Relaxed structures: HfSnS4

Sheets with different numbers of (100) layers were taken from layered HfSnS4, stacked as in the bulk. Indices refer to the conventional cell of the ordered crystal (C2/m). On the hexagonal axes of the simpler crystal in which Sn and Hf aren't told apart, (100) is of the type {0001}. Each sheet stands free in vacuum, and its atoms and in-plane lattice relaxed.

HfSnS4 (C2/m), relaxed in PBE+D3(BJ) (VASP):
{"group": "C2/m", "cell": {"a": 13.117, "b": 3.624, "c": 6.359, "beta": 117.84}, "sites": [["Hf", "2a", 0, 0, 0], ["S", "4i", 0.1261, 0.5, 0.963], ["S", "4i", 0.1269, 0, 0.4565], ["Sn", "2d", 0, 0.5, 0.5]]}

A sheet of HfSnS4 (C2/m), 1 layer, relaxed in PBE+D3(BJ) (VASP):
6
Lattice="6.3598 0 0 0 3.6277 0 0 0 15.9434" pbc="T T F"
S 2.13 0 6.499
S 5.355 1.814 6.502
Hf 0 0 7.972
Sn 3.18 1.814 7.972
S 4.23 0 9.444
S 1.004 1.814 9.441

A sheet of HfSnS4 (C2/m), 2 layers, relaxed in PBE+D3(BJ) (VASP):
12
Lattice="6.3565 0 0 0 3.6255 0 0 0 21.7456" pbc="T T F"
S 2.125 0 6.478
S 5.348 1.813 6.481
Sn 3.176 1.813 7.947
Hf 6.352 0 7.956
S 4.224 0 9.424
S 1.002 1.813 9.415
S 2.057 0 12.331
S 5.192 1.813 12.321
Sn 6.24 0 13.799
Hf 3.063 1.813 13.79
S 4.068 0 15.265
S 0.934 1.813 15.267

A sheet of HfSnS4 (C2/m), 3 layers, relaxed in PBE+D3(BJ) (VASP):
18
Lattice="6.3554 0 0 0 3.6249 0 0 0 27.5478" pbc="T T F"
S 2.124 0 6.465
S 5.347 1.812 6.467
Hf 6.351 0 7.943
Sn 3.176 1.812 7.933
S 4.223 0 9.411
S 1.002 1.812 9.402
S 2.052 0 12.311
S 5.186 1.812 12.301
Sn 6.236 0 13.774
Hf 3.059 1.812 13.774
S 4.065 0 15.237
S 0.931 1.812 15.247
S 1.895 0 18.137
S 5.116 1.812 18.146
Hf 6.121 0 19.605
Sn 2.942 1.812 19.615
S 3.994 0 21.083
S 0.77 1.812 21.081
